Trigonal BaSrOS from first principles

The starting structure is that of BaO (Fm-3m), with half of the Ba replaced by Sr and half of the O replaced by S in one ordered arrangement.

The geometry is from PBE (VASP, 520 eV cutoff) under symmetry constraints. Single-point runs followed with the hybrid HSE06@PBE (GPAW). Values from the machine-learned potential SevenNet-l3i5+D3(BJ) follow a separate relaxation.

Computing times, on virtual CPUs of a shared server
Method | k-points | One run
PBE (VASP) | 8×8×8 | not given
revTPSS (VASP) | 8×8×8 | not given
HSE06@PBE (GPAW) | 5×5×5 | 8.3 min on 4 CPUs
SevenNet-l3i5+D3(BJ) | n/a | under 1 s on 1 CPU
One run is the wall time to compute the 4-atom cell from scratch, at fixed geometry with those k-points, plus any analysis of its bands, orbitals and charges, which differs between methods.

The HSE06@PBE k-mesh misses a band edge, which was reached by a step of 0.25 eV along the PBE bands. The formation energy's elemental references include the S8 molecule.

data_BaSrOS
_symmetry_space_group_name_H-M 'R3m'
_symmetry_Int_Tables_number 160
_cell_length_a 4.106
_cell_length_b 4.106
_cell_length_c 20.438
_cell_angle_alpha 90
_cell_angle_beta 90
_cell_angle_gamma 120
loop_
_atom_site_label
_atom_site_fract_x
_atom_site_fract_y
_atom_site_fract_z
O1 0 0 0.2478
S1 0 0 0.7559
Sr1 0 0 0.5083
Ba1 0 0 0.988

Ba has 3 O at 2.81 and 3 S at 3.15 Å; Sr has 3 O at 2.80 and 3 S at 2.95 Å.

Band gap (eV): PBE gives 2.22, HSE06@PBE gives 3.36
Formation energy (eV/atom): PBE gives −2.256, SevenNet-l3i5+D3(BJ) gives −2.414
Volume per atom (Å³): PBE gives 24.87, SevenNet-l3i5+D3(BJ) gives 23.89
Mean static permittivity: PBE gives 24.0
Bulk modulus (GPa): PBE gives 54, SevenNet-l3i5+D3(BJ) gives 57
Harmonic-mean electron mass (m_e): PBE gives 0.481
Harmonic-mean hole mass (m_e): PBE gives 0.66

In PBE the gap is indirect; the valence edge is mainly S p and O p; the conduction edge is mainly Ba d and Sr d.

At 0 K, PBE finds no imaginary vibration at the zone centre.